Relaxed structures: SrCaPdNiAs4

A uniaxial stress strained SrCaPdNiAs4 along [100]. Positive strain is tensile. Indices refer to the conventional cell of the ordered crystal (P1). The atoms and the rest of the lattice relaxed, so that the only stress is the imposed one.

SrCaPdNiAs4 (P1), -0.5% uniaxial strain along [100], relaxed in r2SCAN (VASP):
16
Lattice="6.2621 0.0014 -0.0143 -0.2195 0.0048 -6.3088 -1.5207 8.2781 1.5741" pbc="T T T"
As 4.527 2.438 -4.731
As 1.39 2.521 -4.724
As 1.355 7.066 -4.687
Ca 3.018 0.038 -3.166
Pd -0.114 1.256 -3.16
Ni 3.014 3.475 -3.161
Ca -0.117 4.765 -3.158
As 2.993 5.817 -3.143
As 1.514 2.426 -1.597
As 4.641 2.513 -1.604
As 4.675 7.062 -1.629
Pd 3.127 1.256 -0.007
Ni 0 3.475 -0.007
Sr 3.134 4.792 -0.003
As 0.019 5.813 -0.034
Sr 4.732 8.272 1.552

SrCaPdNiAs4 (P1), -0.5% uniaxial strain along [100], relaxed in PBEsol (VASP):
16
Lattice="6.1926 0.0002 0.0026 -0.2339 0.0047 -6.2371 -1.5012 8.2609 1.5522" pbc="T T T"
As 4.463 2.433 -4.667
As 1.362 2.514 -4.668
As 1.321 7.05 -4.627
Ca 2.979 0.039 -3.117
Pd -0.121 1.227 -3.123
Ni 2.973 3.492 -3.119
Ca -0.128 4.746 -3.126
As 2.948 5.81 -3.095
As 1.491 2.425 -1.573
As 4.585 2.509 -1.573
As 4.624 7.044 -1.603
Pd 3.092 1.229 0.001
Ni 0 3.49 -0.007
Sr 3.1 4.775 0.008
As 0.019 5.805 -0.033
Sr 4.68 8.256 1.545

SrCaPdNiAs4 (P1), +0.5% uniaxial strain along [100], relaxed in r2SCAN (VASP):
16
Lattice="6.3251 0.0015 -0.0183 -0.2178 0.005 -6.2775 -1.537 8.2601 1.567" pbc="T T T"
As 4.575 2.431 -4.711
As 1.407 2.515 -4.702
As 1.372 7.052 -4.665
Ca 3.048 0.042 -3.152
Pd -0.113 1.26 -3.144
Ni 3.045 3.463 -3.149
Ca -0.114 4.751 -3.143
As 3.025 5.805 -3.129
As 1.53 2.42 -1.59
As 4.688 2.508 -1.6
As 4.725 7.046 -1.625
Pd 3.159 1.258 -0.009
Ni -0.001 3.463 -0.007
Sr 3.165 4.781 -0.005
As 0.02 5.799 -0.034
Sr 4.78 8.255 1.541

SrCaPdNiAs4 (P1), +0.5% uniaxial strain along [100], relaxed in PBEsol (VASP):
16
Lattice="6.2548 -0.0001 -0.0025 -0.2309 0.005 -6.2104 -1.5181 8.2394 1.5464" pbc="T T T"
As 4.512 2.426 -4.651
As 1.38 2.507 -4.65
As 1.339 7.033 -4.608
Ca 3.009 0.044 -3.107
Pd -0.121 1.231 -3.11
Ni 3.005 3.476 -3.108
Ca -0.125 4.731 -3.113
As 2.979 5.794 -3.083
As 1.507 2.417 -1.567
As 4.632 2.502 -1.57
As 4.672 7.026 -1.602
Pd 3.123 1.232 -0.002
Ni -0.001 3.475 -0.007
Sr 3.13 4.762 0.006
As 0.019 5.788 -0.033
Sr 4.726 8.236 1.533

SrCaPdNiAs4 (P1), +1% uniaxial strain along [100], relaxed in r2SCAN (VASP):
16
Lattice="6.3565 0.0015 -0.0202 -0.2171 0.0051 -6.2623 -1.5451 8.2509 1.5636" pbc="T T T"
As 4.598 2.428 -4.701
As 1.415 2.512 -4.692
As 1.38 7.045 -4.654
Ca 3.063 0.044 -3.145
Pd -0.113 1.262 -3.136
Ni 3.061 3.456 -3.142
Ca -0.113 4.745 -3.136
As 3.041 5.8 -3.122
As 1.538 2.417 -1.587
As 4.711 2.506 -1.598
As 4.75 7.038 -1.623
Pd 3.175 1.259 -0.011
Ni -0.001 3.457 -0.007
Sr 3.18 4.776 -0.006
As 0.02 5.791 -0.033
Sr 4.805 8.246 1.535

SrCaPdNiAs4 (P1), +1% uniaxial strain along [100], relaxed in PBEsol (VASP):
16
Lattice="6.2859 -0.0002 -0.005 -0.2295 0.0052 -6.197 -1.5264 8.2287 1.5435" pbc="T T T"
As 4.536 2.422 -4.643
As 1.389 2.503 -4.641
As 1.347 7.025 -4.598
Ca 3.024 0.046 -3.101
Pd -0.12 1.234 -3.103
Ni 3.021 3.469 -3.103
Ca -0.124 4.724 -3.106
As 2.995 5.787 -3.078
As 1.515 2.414 -1.564
As 4.655 2.499 -1.569
As 4.696 7.017 -1.601
Pd 3.139 1.233 -0.004
Ni -0.001 3.468 -0.007
Sr 3.145 4.755 0.004
As 0.02 5.78 -0.033
Sr 4.75 8.226 1.528

SrCaPdNiAs4 (P1), +1% uniaxial strain along [100], other dimensions held, relaxed in r2SCAN (VASP):
16
Lattice="6.3566 0.0015 -0.0171 -0.2204 0.0051 -6.2918 -1.5442 8.2695 1.5702" pbc="T T T"
As 4.596 2.432 -4.72
As 1.413 2.517 -4.713
As 1.378 7.061 -4.676
Ca 3.061 0.046 -3.16
Pd -0.114 1.268 -3.151
Ni 3.059 3.462 -3.155
Ca -0.114 4.755 -3.149
As 3.04 5.81 -3.135
As 1.537 2.422 -1.593
As 4.711 2.511 -1.603
As 4.748 7.056 -1.628
Pd 3.175 1.265 -0.009
Ni -0.001 3.463 -0.007
Sr 3.18 4.786 -0.005
As 0.02 5.803 -0.034
Sr 4.806 8.266 1.546

SrCaPdNiAs4 (P1), +1% uniaxial strain along [100], other dimensions held, relaxed in PBEsol (VASP):
16
Lattice="6.286 0.0002 -0.0016 -0.2331 0.0046 -6.2214 -1.5249 8.2511 1.5494" pbc="T T T"
As 4.534 2.428 -4.658
As 1.386 2.511 -4.658
As 1.348 7.045 -4.619
Ca 3.022 0.048 -3.113
Pd -0.121 1.239 -3.115
Ni 3.019 3.476 -3.113
Ca -0.125 4.736 -3.116
As 2.995 5.8 -3.089
As 1.514 2.42 -1.569
As 4.654 2.504 -1.572
As 4.693 7.038 -1.601
Pd 3.139 1.238 -0.001
Ni -0.001 3.476 -0.008
Sr 3.146 4.767 0.005
As 0.019 5.793 -0.032
Sr 4.752 8.249 1.539
